Monoclinic Zr7NiSi8 from first principles

This crystal was built from Ti7NiSi8 (Pm; itself made from TiSi by substitution) by replacing Ti by Zr.

How was it computed?
We optimised the atoms and lattice with plane-wave r2SCAN in VASP, keeping the symmetry. We then ran LDA (GPAW) on the result. For comparison we relaxed it with PBEsol (VASP) and the machine-learned potential MACE-MPA-0.

Computing times, on virtual CPUs of a shared Intel Xeon server
Method | k-points | One run
r2SCAN (VASP) | 5×9×3 | not given
PBEsol (VASP) | 5×9×3 | not given
LDA (GPAW) | 5×9×3 | 4.3 min on 8 CPUs
rSCAN (VASP) | 5×9×3 | not given
MACE-MPA-0 | n/a | under 1 s on 1 CPU
One run is the wall time to compute the 16-atom cell from scratch, at fixed geometry with those k-points, plus any analysis of its bands, orbitals and charges, which differs between methods.

The properties listed below are for a state with no moment on Ni. The density of states is a broadened average over interpolated bands, and can be 20% or more from the value at the Fermi level itself.

Where are the atoms?
The crystal is monoclinic (Pm). Its primitive cell in extended XYZ format, in Å:
16
Lattice="6.8955 0 0.1559 0 3.7498 0 -0.1793 0 10.678" pbc="T T T"
Si 3.664 0 4.752
Si 3.164 1.875 0.839
Si 6.596 1.875 2.119
Si 0.261 0 3.426
Si 3.627 0 10.054
Si 3.122 1.875 6.216
Si 6.165 1.875 7.504
Si 0.158 0 8.713
Zr 4.617 0 2.159
Zr 2.208 1.875 3.466
Zr 5.619 1.875 4.808
Zr 1.217 0 0.672
Zr 2.176 1.875 8.736
Zr 5.57 1.875 10.212
Zr 1.007 0 6.058
Ni 4.559 0 6.939

What does the calculation predict?
Method | Formation energy (eV/atom) | Volume per atom (Å³) | Bulk modulus (GPa) | Density of states within 0.4 eV of E_F (states/eV per atom)
r2SCAN | −0.788 | 17.26 | n/a | 0.42
PBEsol | −0.839 | 16.89 | n/a | 0.45
MACE-MPA-0 | −0.792 | 17.22 | 126 | n/a
LDA | n/a | n/a | n/a | 0.46

It has no band gap in r2SCAN, and the states at the Fermi level are mainly Zr d.

What is known of its stability?
At 0 K, MACE-MPA-0 finds no imaginary vibration in a supercell of 32 atoms.